Computed properties of Li2CuBi (Cmcm)

Li2CuBi was derived from Na2AuBi (Cmcm) by replacing Au by Cu, then replacing Na by Li.

How was it computed?
The geometry is from r2SCAN (500 eV cutoff) under symmetry constraints. Values from PBEsol, the machine-learned potential PET-MAD-S 1.6 and the hybrid HSE06 follow a separate relaxation.

Computing times, on virtual CPUs of a shared Intel Xeon server
Method | k-points | One run
r2SCAN | 6×6×7 | 2.4 min on 1 CPU
PBEsol | 6×6×7 | 59 s on 1 CPU
HSE06 | 6×6×7 | 2.1 min on 6 CPUs
PET-MAD-S 1.6 | n/a | under 1 s on 1 CPU
One run is the wall time to compute the 8-atom cell from scratch, at fixed geometry with those k-points, plus any analysis of its bands, orbitals and charges, which differs between methods.

The density of states is a broadened average over interpolated bands, and can be 20% or more from the value at the Fermi level itself.

Where are the atoms?
Orthorhombic, Cmcm (No. 63), with a = 8.328 Å, b = 7.483 Å, c = 5.121 Å
Li 8g (0.181, 0.342, 1/4)
Cu 4a (0, 0, 0)
Bi 4c (0, 0.698, 1/4)

What does the calculation predict?
Property | r2SCAN | PBEsol | PET-MAD-S 1.6 | HSE06
Formation energy (eV/atom) | −0.309 | −0.259 | −0.298 | −0.366
Volume per atom (Å³) | 19.94 | 19.20 | 19.94 | 20.03
Bulk modulus (GPa) | n/a | 33 | 30 | 31
Density of states at E_F (states/eV per atom) | 0.03 | 0.06 | n/a | n/a
Shear modulus (GPa) | n/a | 19 | 16 | 20
Debye temperature from elasticity (K) | n/a | 214 | 200 | 222
Highest phonon at Γ (cm⁻¹) | 344 | 360 | 331 | 348

It has no band gap in r2SCAN, and the states at the Fermi level are mainly Bi p and Cu d.

What is known of its stability?
At 0 K, r2SCAN finds no imaginary vibration at the zone centre.